Hexagonal RhCu from first principles

This crystal was modelled from RhCo (P3m1; itself made from Co by substitution) by replacing Co by Cu.

The geometry is from PBEsol (VASP, 500 eV cutoff) under symmetry constraints. Values from the machine-learned potential SevenNet-l3i5 and r2SCAN+rVV10 (our DFT code) follow a separate relaxation.

Computing times, on virtual CPUs of a shared Intel Xeon (Granite Rapids) server
Method | k-points | One run
PBEsol (VASP) | 16×16×9 | not given
r2SCAN+rVV10 (our DFT code) | 16×16×9 | 83 s on 1 CPU
SevenNet-l3i5 | n/a | under 1 s on 1 CPU
One run is the wall time to compute the 2-atom cell from scratch, at fixed geometry with those k-points, plus any analysis of its bands, orbitals and charges, which differs between methods.

Bulk RhCu was computed with parallel spins. At its relaxed geometry under PBEsol, the lower of two antiparallel starts ends within 15 meV per magnetic atom, so the true order is left open.

data_RhCu
_symmetry_space_group_name_H-M 'P-6m2'
_symmetry_Int_Tables_number 187
_cell_length_a 2.629
_cell_length_b 2.629
_cell_length_c 4.249
_cell_angle_alpha 90
_cell_angle_beta 90
_cell_angle_gamma 120
loop_
_atom_site_label
_atom_site_fract_x
_atom_site_fract_y
_atom_site_fract_z
Cu1 0.6667 0.3333 0.5
Rh1 0 0 0

Formation energy (eV/atom): PBEsol gives 0.112, SevenNet-l3i5 gives 0.058, r2SCAN+rVV10 gives 0.095
Spin moment per atom (μB): PBEsol gives 0.22, r2SCAN+rVV10 gives 0.30
Volume per atom (Å³): PBEsol gives 12.72, SevenNet-l3i5 gives 13.30, r2SCAN+rVV10 gives 12.76
Bulk modulus (GPa): PBEsol gives 220, SevenNet-l3i5 gives 198

It has no band gap in PBEsol, and the states at the Fermi level are mainly Rh d. With 22×22×12 k-points in place of 16×16×9, PBEsol gives a spin moment per atom of 0.17 μB. Local-orbital PBE in the program SIESTA disagrees on the spin moment per atom, giving 0.00 μB.

At 0 K, PBEsol finds no imaginary vibration at the zone centre. In PBEsol it is unstable against its elements.